Relaxed structures: BaH5O3Br

In BaH5O3Br, one Br atom in 4 was replaced by S or Te. All runs used one cell of 40 atoms, in which the atoms and the lattice relaxed.

BaH5O3Br (P4/nmm), relaxed in r2SCAN+D4:
{"group": "P4/nmm", "origin": 2, "cell": {"a": 4.565, "c": 11.676}, "sites": [["Ba", "2c", 0.25, 0.25, 0.807], ["Br", "2c", 0.25, 0.25, 0.0979], ["H", "2c", 0.25, 0.25, 0.5177], ["H", "8i", 0.0713, 0.75, 0.6201], ["O", "2c", 0.25, 0.25, 0.4355], ["O", "4f", 0.25, 0.75, 0.3294]]}

S substituting for Br in BaH5O3Br (P4/nmm), 1 in 4, spin-polarized, relaxed in r2SCAN+D3(BJ):
{"group": "I4mm", "cell": {"a": 6.431, "c": 23.231}, "sites": [["Ba", "2a", 0, 0, 0.153], ["Ba", "2a", 0, 0, 0.653], ["Ba", "4b", 0, 0.5, 0.3454], ["Br", "2a", 0, 0, 0.7979], ["Br", "4b", 0, 0.5, 0.2004], ["H", "2a", 0, 0, 0.0101], ["H", "2a", 0, 0, 0.5107], ["H", "4b", 0, 0.5, 0.4899], ["H", "8c", 0.1605, 0.1605, 0.9405], ["H", "8c", 0.1607, 0.1607, 0.441], ["H", "16e", 0.1597, 0.3392, 0.0591], ["O", "2a", 0, 0, 0.4694], ["O", "2a", 0, 0, 0.9688], ["O", "4b", 0, 0.5, 0.0312], ["O", "8c", 0.2487, 0.2487, 0.0846], ["O", "8c", 0.2496, 0.2496, 0.4152], ["S", "2a", 0, 0, 0.3054]]}

S substituting for Br in BaH5O3Br (P4/nmm), 1 in 4, spin-polarized, relaxed in rVV10:
{"group": "I4mm", "cell": {"a": 6.492, "c": 23.426}, "sites": [["Ba", "2a", 0, 0, 0.1546], ["Ba", "2a", 0, 0, 0.6539], ["Ba", "4b", 0, 0.5, 0.3443], ["Br", "2a", 0, 0, 0.7973], ["Br", "4b", 0, 0.5, 0.2009], ["H", "2a", 0, 0, 0.0092], ["H", "2a", 0, 0, 0.5096], ["H", "4b", 0, 0.5, 0.4909], ["H", "8c", 0.1606, 0.1606, 0.9391], ["H", "8c", 0.1608, 0.1608, 0.4394], ["H", "16e", 0.1596, 0.3389, 0.0606], ["O", "2a", 0, 0, 0.4681], ["O", "2a", 0, 0, 0.9677], ["O", "4b", 0, 0.5, 0.0324], ["O", "8c", 0.2486, 0.2486, 0.0863], ["O", "8c", 0.2497, 0.2497, 0.4136], ["S", "2a", 0, 0, 0.3041]]}

S substituting for Br in BaH5O3Br (P4/nmm), 1 in 4, spin-polarized, relaxed in r2SCAN+D4:
{"group": "I4mm", "cell": {"a": 6.44, "c": 23.359}, "sites": [["Ba", "2a", 0, 0, 0.153], ["Ba", "2a", 0, 0, 0.6532], ["Ba", "4b", 0, 0.5, 0.3452], ["Br", "2a", 0, 0, 0.7977], ["Br", "4b", 0, 0.5, 0.2006], ["H", "2a", 0, 0, 0.0091], ["H", "2a", 0, 0, 0.5096], ["H", "4b", 0, 0.5, 0.491], ["H", "8c", 0.1606, 0.1606, 0.9398], ["H", "8c", 0.1608, 0.1608, 0.4402], ["H", "16e", 0.1599, 0.3392, 0.0598], ["O", "2a", 0, 0, 0.4685], ["O", "2a", 0, 0, 0.968], ["O", "4b", 0, 0.5, 0.0321], ["O", "8c", 0.2489, 0.2489, 0.0851], ["O", "8c", 0.2497, 0.2497, 0.4147], ["S", "2a", 0, 0, 0.3054]]}

Te substituting for Br in BaH5O3Br (P4/nmm), 1 in 4, spin-polarized, relaxed in r2SCAN+D3(BJ):
{"group": "I4mm", "cell": {"a": 6.497, "c": 23.518}, "sites": [["Ba", "2a", 0, 0, 0.1471], ["Ba", "2a", 0, 0, 0.6534], ["Ba", "4b", 0, 0.5, 0.3485], ["Br", "2a", 0, 0, 0.7998], ["Br", "4b", 0, 0.5, 0.1985], ["H", "2a", 0, 0, 0.009], ["H", "2a", 0, 0, 0.5106], ["H", "4b", 0, 0.5, 0.4906], ["H", "8c", 0.1611, 0.1611, 0.9414], ["H", "8c", 0.1612, 0.1612, 0.4425], ["H", "16e", 0.1592, 0.3375, 0.5584], ["O", "2a", 0, 0, 0.4698], ["O", "2a", 0, 0, 0.9682], ["O", "4b", 0, 0.5, 0.0315], ["O", "8c", 0.2485, 0.2485, 0.5833], ["O", "8c", 0.249, 0.249, 0.417], ["Te", "2a", 0, 0, 0.2997]]}

Te substituting for Br in BaH5O3Br (P4/nmm), 1 in 4, spin-polarized, relaxed in rVV10:
{"group": "I4mm", "cell": {"a": 6.544, "c": 23.761}, "sites": [["Ba", "2a", 0, 0, 0.1478], ["Ba", "2a", 0, 0, 0.6546], ["Ba", "4b", 0, 0.5, 0.3476], ["Br", "2a", 0, 0, 0.799], ["Br", "4b", 0, 0.5, 0.2014], ["H", "2a", 0, 0, 0.009], ["H", "2a", 0, 0, 0.5086], ["H", "4b", 0, 0.5, 0.4918], ["H", "8c", 0.1606, 0.1606, 0.9405], ["H", "8c", 0.1614, 0.1614, 0.4403], ["H", "16e", 0.1585, 0.3368, 0.5599], ["O", "2a", 0, 0, 0.4677], ["O", "2a", 0, 0, 0.9682], ["O", "4b", 0, 0.5, 0.0327], ["O", "8c", 0.2471, 0.2471, 0.5851], ["O", "8c", 0.2494, 0.2494, 0.9153], ["Te", "2a", 0, 0, 0.2943]]}

Te substituting for Br in BaH5O3Br (P4/nmm), 1 in 4, spin-polarized, relaxed in r2SCAN+D4:
{"group": "I4mm", "cell": {"a": 6.508, "c": 23.626}, "sites": [["Ba", "2a", 0, 0, 0.1473], ["Ba", "2a", 0, 0, 0.6535], ["Ba", "4b", 0, 0.5, 0.3484], ["Br", "2a", 0, 0, 0.7996], ["Br", "4b", 0, 0.5, 0.1986], ["H", "2a", 0, 0, 0.0081], ["H", "2a", 0, 0, 0.5097], ["H", "4b", 0, 0.5, 0.4916], ["H", "8c", 0.1612, 0.1612, 0.9408], ["H", "8c", 0.1613, 0.1613, 0.4419], ["H", "16e", 0.1593, 0.3374, 0.559], ["O", "2a", 0, 0, 0.469], ["O", "2a", 0, 0, 0.9675], ["O", "4b", 0, 0.5, 0.0323], ["O", "8c", 0.2486, 0.2486, 0.5838], ["O", "8c", 0.2491, 0.2491, 0.4165], ["Te", "2a", 0, 0, 0.2996]]}
